Computed properties of CsRbPdBr3Cl3 (C2)

This crystal was derived from Cs2PdCl6 (Fm-3m) by replacing 50% of the Cs by Rb in an ordered pattern, then replacing 50% of the Cl by Br in an ordered pattern.

r2SCAN: meta-GGA DFT (VASP), gave the structure
HSE06: hybrid DFT (Quantum ESPRESSO), at the r2SCAN geometry
PBEsol: plane-wave DFT (GPAW), relaxed for itself
PET-OMAD-S+D3(BJ): machine-learned potential, relaxed for itself

Computing times, on virtual CPUs of a shared AMD EPYC server
Method | k-points | One run
r2SCAN (VASP) | 4×4×4 | not given
r2SCAN (GPAW) | 4×4×4 | 4.3 min on 8 CPUs
PBEsol (GPAW) | 4×4×4 | 3.9 min on 2 CPUs
SCAN (VASP) | 4×4×4 | not given
HSE06 (Quantum ESPRESSO) | 2×2×2 | not given
PET-OMAD-S+D3(BJ) | n/a | under 1 s on 1 CPU
One run is the wall time to compute the 9-atom cell from scratch, at fixed geometry with those k-points, plus any analysis of its bands, orbitals and charges, which differs between methods.

The formation energy's elemental references include the Br2 molecule.

Property | r2SCAN | HSE06 | PBEsol | PET-OMAD-S+D3(BJ)
Band gap (eV) | 0.82 | 1.53 | 0.53 | n/a
Formation energy (eV/atom) | −1.357 | n/a | −1.220 | −1.313
Volume per atom (Å³) | 31.16 | n/a | 29.74 | 27.29
Bulk modulus (GPa) | n/a | n/a | n/a | 19

In r2SCAN the gap is indirect; the valence edge is mainly Br p; the conduction edge is mainly Pd d and Br p.

At 0 K, PET-OMAD-S+D3(BJ) finds no imaginary vibration in a supercell of 72 atoms.

Monoclinic, C2 (No. 5), with a = 10.199 Å, b = 10.432 Å, c = 7.303 Å, β = 133.8°
Cl 4c (0.2212, 0.0015, 0.444), 2a (0, 0.2273, 0)
Br 4c (0.2568, 0.5008, 0.002), 2a (0, 0.7645, 0)
Pd 2a (0, 0.0017, 0)
Rb 2b (0, 0.7500, 1/2)
Cs 2b (0, 0.2518, 1/2)

Pd has 3 Br at 2.47 to 2.49 and 3 Cl at 2.34 to 2.35 Å.